Computed properties of CoNiCu2 (C2/m)

CoNiCu2 was derived from NiFe (Pmma) by replacing Fe by Cu, then replacing 50% of the Ni by Co in an ordered pattern.

We optimised the atoms and lattice with plane-wave r2SCAN in VASP, keeping the symmetry. For comparison we relaxed it with PBEsol (VASP) and the machine-learned potential PET-OMat-S.

Computing times, on virtual CPUs of a shared Intel Xeon server
Method | k-points | One run
r2SCAN (VASP) | 10×10×10 | not given
PBEsol (VASP) | 10×10×10 | not given
PET-OMat-S | n/a | under 1 s on 1 CPU
PBEsol+DMFT (w2dynamics) | 8×8×8 | 7.6 min on 16 CPUs
One run is the wall time to compute the 8-atom cell from scratch, at fixed geometry with those k-points, plus any analysis of its bands, orbitals and charges, which differs between methods. DMFT's k-points and times are for primitive cells, which can have fewer atoms, and one run covers its bands and all the iterations of its loop.

r2SCAN tends to overstate a metal's moments. Bulk CoNiCu2 was computed with parallel spins. At its relaxed geometry under PBEsol, one antiparallel start ends about 85 meV per magnetic atom higher, and no other order was tried.

Property | Method and value
Formation energy (eV/atom) | r2SCAN gives 0.128, PBEsol gives 0.132, PET-OMat-S gives 0.127
Spin moment per atom (μB) | r2SCAN gives 0.60, PBEsol gives 0.53
Volume per atom (Å³) | r2SCAN gives 11.17, PBEsol gives 10.92, PET-OMat-S gives 11.35
Bulk modulus (GPa) | PET-OMat-S gives 168

It has no band gap in r2SCAN, and the states at the Fermi level are mainly Ni d and Co d. Dynamical mean-field theory (PBEsol+DMFT in w2dynamics; U = 7.3 eV and J = 0.88 eV on Co d; U = 8.5 eV and J = 0.93 eV on Ni d) describes the paramagnet at 600 K. Such results depend on U and J. The paramagnet is a metal whose quasiparticles are damped, so its mass enhancement is rough. It has a mass enhancement of 3.0 and unscreened d moments of up to 1.2 μB.

At 0 K, PET-OMat-S finds no imaginary vibration in a supercell of 64 atoms. In r2SCAN it is unstable against its elements.

The crystal is monoclinic (C2/m). Its primitive cell in JSON:
{"lattice_angstrom": [[-4.1103, 2.457, 0.0351], [4.1103, 2.457, -0.0351], [0.0375, -2.457, -4.4265]], "species": ["Cu", "Cu", "Cu", "Cu", "Ni", "Ni", "Co", "Co"], "fractional": [[0.5504, 0.3026, 0.8497], [0.047, 0.7993, 0.8497], [0.453, 0.7007, 0.1503], [0.9496, 0.1974, 0.1503], [0.55, 0.3019, 0.3519], [0.95, 0.1981, 0.6481], [0.06, 0.8007, 0.3607], [0.44, 0.6993, 0.6393]]}